Crystal record: Zr5W4 (I4/mmm)

This crystal was modelled from Nb5W4 (I4/mmm) by replacing Nb by Zr.

We optimised the atoms and lattice with plane-wave r2SCAN in VASP, keeping the symmetry. For comparison we relaxed it with PBEsol (VASP) and the machine-learned potential PET-OMAD-S.

Computing times, on virtual CPUs of a shared Intel Xeon server
Method | k-points | One run
r2SCAN (VASP) | 10×10×10 | 3.6 min on 8 CPUs
PBEsol (VASP) | 10×10×10 | 3.1 min on 4 CPUs
PET-OMAD-S | n/a | under 1 s on 1 CPU
One run is the wall time to compute the 9-atom cell from scratch, at fixed geometry with those k-points, plus any analysis of its bands, orbitals and charges, which differs between methods.

The density of states is a broadened average over interpolated bands, and can be 20% or more from the value at the Fermi level itself.

The crystal is tetragonal (I4/mmm). Its primitive cell in extended XYZ format, in Å:
9
Lattice="0 0 -3.303 5.1551 -5.1551 -1.6515 -5.1551 -5.1551 1.6515" pbc="T T T"
Zr 0 0 0
Zr -1.867 -5.155 -1.652
Zr 1.867 -5.155 -1.652
Zr 0 -7.022 0
Zr 0 -3.288 0
W -1.848 -1.848 -1.652
W -3.307 -3.307 0
W 1.848 -1.848 -1.652
W 3.307 -3.307 -3.303

Property | r2SCAN | PBEsol | PET-OMAD-S
Formation energy (eV/atom) | 0.129 | 0.097 | 0.105
Volume per atom (Å³) | 19.51 | 18.89 | 18.81
Bulk modulus (GPa) | n/a | n/a | 128
Density of states at E_F (states/eV per atom) | 1.08 | 1.11 | n/a

It has no band gap in r2SCAN, and the states at the Fermi level are mainly Zr d and W d.

At 0 K, PET-OMAD-S finds no imaginary vibration in a supercell of 36 atoms. In r2SCAN it is unstable against its elements.